Relaxed structures: LaCO3F

In LaCO3F, a fraction x of the C atoms was replaced by Si. Every composition used one cell of 18 atoms with 3 of these sites, and the atoms and the lattice relaxed.

LaCO3F (P-62m), relaxed in r2SCAN (VASP):
{"group": "P-62m", "cell": {"a": 7.245, "c": 4.924}, "sites": [["C", "3g", 0, 0.6017, 0.5], ["F", "1a", 0, 0, 0], ["F", "2c", "1/3", "2/3", 0], ["La", "3f", 0, 0.3267, 0], ["O", "3g", 0, 0.4223, 0.5], ["O", "6i", 0, 0.6859, 0.2706]]}

LaCO3F (P-62m), relaxed in PBEsol (VASP):
{"group": "P-62m", "cell": {"a": 7.19, "c": 4.904}, "sites": [["C", "3g", 0, 0.5998, 0.5], ["F", "1a", 0, 0, 0], ["F", "2c", "1/3", "2/3", 0], ["La", "3f", 0, 0.3273, 0], ["O", "3g", 0, 0.4187, 0.5], ["O", "6i", 0, 0.6845, 0.2688]]}

La3SiC2O9F3 (Amm2), unstable to distortion according to a learned potential, relaxed in PBEsol (VASP):
{"group": "Amm2", "cell": {"a": 5.102, "b": 12.206, "c": 7.385}, "sites": [["C", "4e", 0.5, 0.2111, 0.1871], ["F", "2a", 0, 0, 0.0222], ["F", "4d", 0, 0.1624, 0.4961], ["La", "2a", 0, 0, 0.3235], ["La", "4d", 0, 0.162, 0.8331], ["O", "2b", 0.5, 0, 0.4102], ["O", "4c", 0.2293, 0, 0.7237], ["O", "4e", 0.5, 0.1897, 0.7572], ["O", "8f", 0.2763, 0.1661, 0.1562], ["Si", "2b", 0.5, 0, 0.625]]}

La3Si2CO9F3 (Amm2), unstable to distortion according to a learned potential, relaxed in PBEsol (VASP):
{"group": "Amm2", "cell": {"a": 5.496, "b": 13.025, "c": 6.528}, "sites": [["C", "2b", 0.5, 0, 0.5738], ["F", "2a", 0, 0, 0.9756], ["F", "4d", 0, 0.166, 0.506], ["La", "2a", 0, 0, 0.3327], ["La", "4d", 0, 0.1666, 0.855], ["O", "2b", 0.5, 0, 0.3764], ["O", "4c", 0.2915, 0, 0.6695], ["O", "4e", 0.5, 0.23, 0.8747], ["O", "8f", 0.2334, 0.1491, 0.1559], ["Si", "4e", 0.5, 0.1967, 0.1537]]}

LaSiO3F (P-62m), unstable to distortion according to a learned potential, relaxed in PBEsol (VASP):
{"group": "P-62m", "cell": {"a": 7.16, "c": 5.478}, "sites": [["F", "1a", 0, 0, 0], ["F", "2c", "1/3", "2/3", 0], ["La", "3f", 0, 0.3205, 0], ["O", "3g", 0, 0.3905, 0.5], ["O", "6i", 0, 0.7013, 0.2359], ["Si", "3g", 0, 0.6146, 0.5]]}
